Computed properties of HfV3C2N2 (P3m1)

HfV3C2N2 was derived from HfTa3C2N2 (P3m1; itself made from TaN by substitution) by replacing Ta by V.

Method
r2SCAN: meta-GGA DFT (our DFT code), gave the structure
PBEsol: plane-wave DFT (our DFT code), relaxed for itself

Computing times, on virtual CPUs of a shared AMD EPYC server
Method | k-points | One run
r2SCAN (our DFT code) | 15×15×4 | 69 s on 1 CPU
PBEsol (our DFT code) | 15×15×4 | 37 s on 1 CPU
r2SCAN-L (VASP) | 15×15×4 | not given
SCAN (VASP) | 15×15×4 | not given
HSE06 (our DFT code) | 12×12×3 | 63 s on 4 CPUs
PBEsol+DMFT (w2dynamics) | 18×18×4 | not given
One run is the wall time to compute the 8-atom cell from scratch, at fixed geometry with those k-points, plus any analysis of its bands, orbitals and charges, which differs between methods. DMFT's k-points and times are for primitive cells, which can have fewer atoms, and one run covers its bands and all the iterations of its loop.

The formation energy's elemental references include diamond-cubic C. The resistivity is only the part that phonons cause in a perfect, ordered crystal, by the Boltzmann equation with harmonic phonons and no thermal expansion. In tests, half of 74 compounds measured 1.1 to 2 times r2SCAN's value, or 1.2 to 2.1 times PBEsol's, in part from their defects. A quarter measured more, carbides often several times as much, and a few about a third less than was computed. Spin-orbit coupling is left out, and can matter with Hf: in tests with Ta, W, Re, Ir and Pt, leaving it out put the resistivity 4 to 36% low. With a mean free path under about 3 nm a real metal's resistivity begins to saturate. That is left out, and may be why PBEsol puts titanium's and vanadium's about 25% high. Vanadium's is 60% high in r2SCAN, which makes its coupling too strong. The mean over directions is the inverse of the mean conductivity, and is near a polycrystal's value.

Structure
The crystal is trigonal, P3m1 (No. 156), with a = 2.971 Å, c = 10.380 Å. Its sites are C 1c (2/3, 1/3, 0.3806), 1c (2/3, 1/3, 0.8544); N 1b (1/3, 2/3, 0.1407), 1b (1/3, 2/3, 0.6182); Hf 1a (0, 0, 0.0010); V 1a (0, 0, 0.2631), 1a (0, 0, 0.5014), 1a (0, 0, 0.7406).

Properties
Formation energy (eV/atom): r2SCAN gives −0.746, PBEsol gives −0.707
Volume per atom (Å³): r2SCAN gives 9.92, PBEsol gives 9.69
Resistivity from phonons at 300 K (mean over directions), in μΩ cm: PBEsol gives 65.3
Bulk modulus (GPa): PBEsol gives 288

It has no band gap in r2SCAN, and the states at the Fermi level are mainly V d. It has none in HSE06 either. Dynamical mean-field theory (PBEsol+DMFT in w2dynamics; U = 5.8 eV and J = 0.64 eV on V d; a static U of 6 eV on N p) describes the paramagnet at 600 K. Such results depend on U and J, and some true Mott insulators stay metals. The paramagnet is a Fermi liquid. It has a mass enhancement of 1.4 and no large unscreened d moment.

Stability
At 0 K, r2SCAN finds no imaginary vibration in a supercell of 400 atoms, though the machine-learned potential MACE-MPA-0 finds it unstable, with imaginary vibration in a supercell of 32 atoms (down to 46i cm⁻¹).